Computed properties of Pd2AuIn (P4/mmm)

The starting structure is a calculated one from the Alexandria database (agm001218850).

Method
The geometry is from r2SCAN (our DFT code, 500 eV cutoff) under symmetry constraints. Values from the hybrid HSE06 (our DFT code) follow a separate relaxation.

Computing times, on virtual CPUs of a shared AMD EPYC server
Method | k-points | One run
r2SCAN (our DFT code) | 8×8×9 | 26 s on 1 CPU
LAK (VASP) | 8×8×9 | not given
HSE06 (our DFT code) | 7×7×7 | 44 s on 2 CPUs
RPA@r2SCAN (VASP) | n/a | not given
PBEsol+DMFT (w2dynamics) | 16×14×14 | not given
One run is the wall time to compute the 4-atom cell from scratch, at fixed geometry with those k-points, plus any analysis of its bands, orbitals and charges, which differs between methods. The RPA's time for a cell covers about twenty starts of its program, on the primitive cell and several k-meshes, which count as one run. DMFT's k-points and times are for primitive cells, which can have fewer atoms, and one run covers its bands and all the iterations of its loop.

The plasma energy is the unscreened one, from the bands' slopes on the Fermi surface, which was sampled on a fine grid of its own, and not on the k-mesh. It is not the plasmon's energy, which is shifted by transitions between bands. Among metals that have been measured, Drude fits to optical data mostly come within 10% of such values for simple and noble metals. They are up to about 40% lower for transition metals and their compounds, and lower still for strongly correlated ones. The mean over directions is a root mean square. Spin-orbit coupling can matter with Au: in tests on metals with 5d elements, it lowered the plasma energy by 5% typically and 17% at most. The resistivity is only the part that phonons cause in a perfect, ordered crystal, by the Boltzmann equation with harmonic phonons and no thermal expansion. In tests, half of 74 compounds measured 1.1 to 2 times r2SCAN's value, or 1.2 to 2.1 times PBEsol's, in part from their defects. A quarter measured more, carbides often several times as much, and a few about a third less than was computed. Spin-orbit coupling is left out, and can matter with Au: in tests with Ta, W, Re, Ir and Pt, leaving it out put the resistivity 4 to 36% low. The mean over directions is the inverse of the mean conductivity, and is near a polycrystal's value. HSE06 tends to make a metal's bands too wide and its moments too large, so a GGA is often nearer to measurement.

Properties
Formation energy (eV/atom): r2SCAN gives −0.481, HSE06 gives −0.587
Volume per atom (Å³): r2SCAN gives 16.62, HSE06 gives 16.64
Resistivity from phonons at 300 K (mean over directions), in μΩ cm: r2SCAN gives 10.3
Drude plasma energy (mean over directions), in eV: r2SCAN gives 4.00

It has no band gap in r2SCAN. It has none in HSE06 either. LAK in the program VASP disagrees on the volume per atom, giving 18.03 Å³. Dynamical mean-field theory (PBEsol+DMFT in w2dynamics; U = 5.1 eV and J = 0.7 eV on Pd d) describes the paramagnet at 600 K. Such results depend on U and J. The paramagnet is a Fermi liquid. It has a mass enhancement of 1.0 and no large unscreened d moment.

Stability
At 0 K, r2SCAN finds no imaginary vibration in a supercell of 144 atoms. The RPA's numerical error is about 5 meV per atom in a crystal with a clear gap and 15 in one without, or at times three times that, so it doesn't resolve smaller differences. In RPA@r2SCAN (VASP), at the r2SCAN geometry, this crystal's formation energy from the elements is −0.497 eV/atom.

Structure
The crystal is tetragonal (P4/mmm). Its primitive cell in JSON:
{"lattice_angstrom": [[4.1407, 0.0, 0.0], [0.0, 4.1407, 0.0], [0.0, 0.0, 3.8779]], "species": ["Pd", "Pd", "In", "Au"], "fractional": [[0.0, 0.5, 0.5], [0.5, 0.0, 0.5], [0.5, 0.5, 0.0], [0.0, 0.0, 0.0]]}